Relaxed structures: K2CdSbH

Films of K2CdSbH were cut with (010) or (100) faces. Each has the bulk's composition, and bare surfaces. Indices refer to the conventional cell of the ordered crystal (P21/m). The in-plane lattice was held at the bulk's, and all atoms relaxed.

K2CdSbH (P21/m), relaxed in PBEsol (VASP):
{"group": "P2_1/m", "cell": {"a": 7.418, "b": 4.776, "c": 8.325, "beta": 107.65}, "sites": [["Cd", "2e", 0.4196, 0.25, 0.3236], ["H", "2e", 0.1704, 0.25, 0.1684], ["K", "2e", 0.1248, 0.75, 0.3723], ["K", "2e", 0.2549, 0.75, 0.952], ["Sb", "2e", 0.3648, 0.25, 0.6719]]}

K2CdSbH (P21/m), relaxed in r2SCAN (VASP):
{"group": "P2_1/m", "cell": {"a": 7.477, "b": 4.824, "c": 8.427, "beta": 107.54}, "sites": [["Cd", "2e", 0.4209, 0.25, 0.3238], ["H", "2e", 0.1707, 0.25, 0.1709], ["K", "2e", 0.1258, 0.75, 0.3726], ["K", "2e", 0.2536, 0.75, 0.9521], ["Sb", "2e", 0.3652, 0.25, 0.6731]]}

The (010) surface of K2CdSbH (P21/m), 9.6 Å film, relaxed in HSE06 (VASP):
20
Lattice="8.4904 0.02 0 -2.2762 7.1643 0 0 0 20.1648" pbc="T T F"
K 3.136 6.225 6.219
Sb 4.831 2.732 6.354
K -1.427 5.428 6.734
Cd 2.096 2.618 6.767
H 1.073 1.051 6.889
K 7.483 1.844 8.756
Cd 4.397 4.096 8.848
Sb 1.294 4.515 8.781
H 5.095 5.918 8.926
K 2.947 0.753 9.148
K 3.267 6.431 11.017
H 1.119 1.266 11.239
Cd 1.817 3.089 11.317
Sb 4.92 2.669 11.383
K -1.269 5.341 11.409
H 5.142 6.133 13.276
K 7.641 1.756 13.431
Cd 4.118 4.567 13.397
Sb 1.383 4.453 13.811
K 3.079 0.96 13.945

The (010) surface of K2CdSbH (P21/m), 9.6 Å film, relaxed in PBEsol (VASP):
20
Lattice="8.3249 -0.0004 0 -2.2488 7.0691 0 0 0 20.1648" pbc="T T F"
K 3.079 6.101 6.241
Sb 4.737 2.667 6.378
K -1.382 5.346 6.744
Cd 2.019 2.57 6.79
H 0.995 1.025 6.913
K 7.324 1.787 8.786
Cd 4.309 4.047 8.845
Sb 1.271 4.452 8.81
H 5.032 5.831 8.937
K 2.872 0.748 9.143
K 3.204 6.321 11.022
H 1.044 1.237 11.227
Cd 1.767 3.022 11.32
Sb 4.805 2.616 11.355
K -1.248 5.281 11.379
H 5.082 6.044 13.252
K 7.458 1.723 13.421
Cd 4.057 4.498 13.375
Sb 1.339 4.402 13.787
K 2.997 0.967 13.924

The (010) surface of K2CdSbH (P21/m), 9.6 Å film, relaxed in r2SCAN (VASP):
20
Lattice="8.4285 0.0128 0 -2.2656 7.1277 0 0 0 20.1648" pbc="T T F"
K 3.128 6.162 6.205
Sb 4.801 2.694 6.346
K -1.398 5.398 6.703
Cd 2.067 2.592 6.767
H 1.036 1.039 6.888
K 7.421 1.81 8.765
Cd 4.379 4.081 8.83
Sb 1.286 4.487 8.792
H 5.084 5.893 8.907
K 2.908 0.763 9.146
K 3.255 6.377 11.018
H 1.079 1.248 11.258
Cd 1.784 3.06 11.335
Sb 4.877 2.653 11.373
K -1.258 5.33 11.4
H 5.127 6.102 13.276
Cd 4.096 4.549 13.397
K 7.561 1.743 13.461
Sb 1.362 4.446 13.819
K 3.035 0.978 13.96

The (100) surface of K2CdSbH (P21/m), 14.1 Å film, relaxed in HSE06 (VASP):
20
Lattice="4.8234 0 0 0 8.4904 0 0 0 25.3721" pbc="T T F"
K 3.618 2.96 6.426
H 1.206 1.132 6.758
K 3.618 7.441 7.421
Sb 1.206 4.876 8.118
Cd 1.206 1.807 8.541
Cd 3.618 4.388 9.664
Sb 3.618 1.32 10.064
K 1.206 7.184 10.859
H 3.618 5.109 11.455
K 1.206 3.297 11.805
K 3.618 0.607 13.567
H 1.206 7.285 13.917
K 3.618 5.21 14.513
Sb 1.206 2.584 15.308
Cd 1.206 8.006 15.708
Cd 3.618 2.097 16.831
Sb 3.618 7.518 17.254
K 1.206 4.954 17.951
H 3.618 2.772 18.614
K 1.206 0.944 18.946

The (100) surface of K2CdSbH (P21/m), 14.1 Å film, relaxed in PBEsol (VASP):
20
Lattice="4.7763 0 0 0 8.3249 0 0 0 25.3721" pbc="T T F"
K 3.582 2.9 6.518
H 1.194 1.066 6.828
K 3.582 7.314 7.477
Sb 1.194 4.786 8.162
Cd 1.194 1.765 8.578
Cd 3.582 4.334 9.713
Sb 3.582 1.314 10.108
K 1.194 7.052 10.886
H 3.582 5.074 11.471
K 1.194 3.259 11.8
K 3.582 0.569 13.572
H 1.194 7.079 13.901
K 3.582 5.101 14.486
Sb 1.194 2.514 15.264
Cd 1.194 7.819 15.659
Cd 3.582 2.062 16.794
Sb 3.582 7.366 17.21
K 1.194 4.839 17.895
H 3.582 2.762 18.544
K 1.194 0.928 18.854

The (100) surface of K2CdSbH (P21/m), 14.1 Å film, relaxed in r2SCAN (VASP):
20
Lattice="4.8224 0 0 0 8.4285 0 0 0 25.3721" pbc="T T F"
K 3.617 2.921 6.466
H 1.206 1.089 6.781
K 3.617 7.399 7.425
Sb 1.206 4.845 8.129
Cd 1.206 1.781 8.553
Cd 3.617 4.381 9.679
Sb 3.617 1.316 10.085
K 1.206 7.135 10.879
H 3.617 5.114 11.46
K 1.206 3.301 11.79
K 3.617 0.574 13.582
H 1.206 7.19 13.912
K 3.617 5.17 14.493
Sb 1.206 2.56 15.287
Cd 1.206 7.924 15.693
Cd 3.617 2.095 16.819
Sb 3.617 7.459 17.243
K 1.206 4.905 17.948
H 3.617 2.787 18.591
K 1.206 0.954 18.906
